Relaxed structures: Sr3MgIn

Films of Sr3MgIn with (001) faces were cut to different thicknesses. Each has the bulk's composition, and bare surfaces. Indices refer to the conventional cell of the ordered crystal (Cmcm). On the tetragonal axes of the simpler crystal in which Mg and In aren't told apart, (001) is of the type {110}. The in-plane lattice was held at the bulk's, and all atoms relaxed.

The (001) surface of Sr3MgIn (Cmcm), 5.8 Å film, relaxed in r2SCAN:
10
Lattice="11.7243 0.0422 0 -1.4779 5.6563 0 0 0 15.8836" pbc="T T F"
Sr 4.676 4.243 6.365
Sr 8.824 5.327 6.426
Sr 0.793 3.228 6.454
Mg 7.51 1.962 6.653
In 3.455 0.903 6.888
In 6.791 4.796 8.995
Mg 2.737 3.736 9.23
Sr 9.454 2.47 9.429
Sr 1.422 0.372 9.458
Sr 5.57 1.455 9.518

The (001) surface of Sr3MgIn (Cmcm), 5.8 Å film, relaxed in PBEsol:
10
Lattice="11.4188 -0.0001 0 -1.4596 5.586 0 0 0 15.8836" pbc="T T F"
Sr 4.538 4.169 5.886
Sr 0.788 3.19 6.464
Sr 8.431 5.187 6.568
In 3.686 0.963 6.906
Mg 6.872 1.795 6.947
Mg 3.088 3.79 8.937
In 6.273 4.623 8.978
Sr 1.528 0.399 9.316
Sr 9.171 2.396 9.419
Sr 5.422 1.417 9.998

The (001) surface of Sr3MgIn (Cmcm), 11.5 Å film, relaxed in r2SCAN:
20
Lattice="11.7243 0.0422 0 -1.4779 5.6563 0 0 0 21.6507" pbc="T T F"
Sr 0.857 3.245 6.343
Sr 4.713 4.253 6.296
Sr 8.777 5.315 6.519
Mg 7.473 1.953 6.562
In 3.488 0.911 6.686
In 6.699 4.772 9.129
Mg 2.806 3.754 9.15
Sr 5.506 1.439 9.445
Sr 9.391 2.454 9.404
Sr 1.605 0.419 9.454
Sr 0.855 3.245 12.246
Sr 4.741 4.26 12.205
Sr 8.642 5.279 12.196
In 3.547 0.927 12.522
Mg 7.44 1.944 12.5
In 6.759 4.787 14.965
Sr 1.469 0.384 15.132
Mg 2.773 3.746 15.088
Sr 9.39 2.453 15.308
Sr 5.533 1.446 15.355

The (001) surface of Sr3MgIn (Cmcm), 11.5 Å film, relaxed in PBEsol:
20
Lattice="11.4188 -0.0001 0 -1.4596 5.586 0 0 0 21.6507" pbc="T T F"
Sr 0.801 3.193 6.395
Sr 4.576 4.179 6.363
Mg 7.264 1.898 6.629
Sr 8.542 5.216 6.557
In 3.374 0.882 6.732
Mg 2.696 3.688 9.2
In 6.537 4.692 9.181
Sr 9.171 2.396 9.413
Sr 1.513 0.395 9.46
Sr 5.348 1.397 9.465
Sr 0.788 3.19 12.238
Sr 4.612 4.189 12.186
Sr 8.447 5.191 12.191
In 3.422 0.894 12.47
Mg 7.263 1.898 12.45
In 6.585 4.704 14.919
Mg 2.695 3.688 15.022
Sr 1.417 0.37 15.094
Sr 5.383 1.407 15.287
Sr 9.158 2.393 15.256
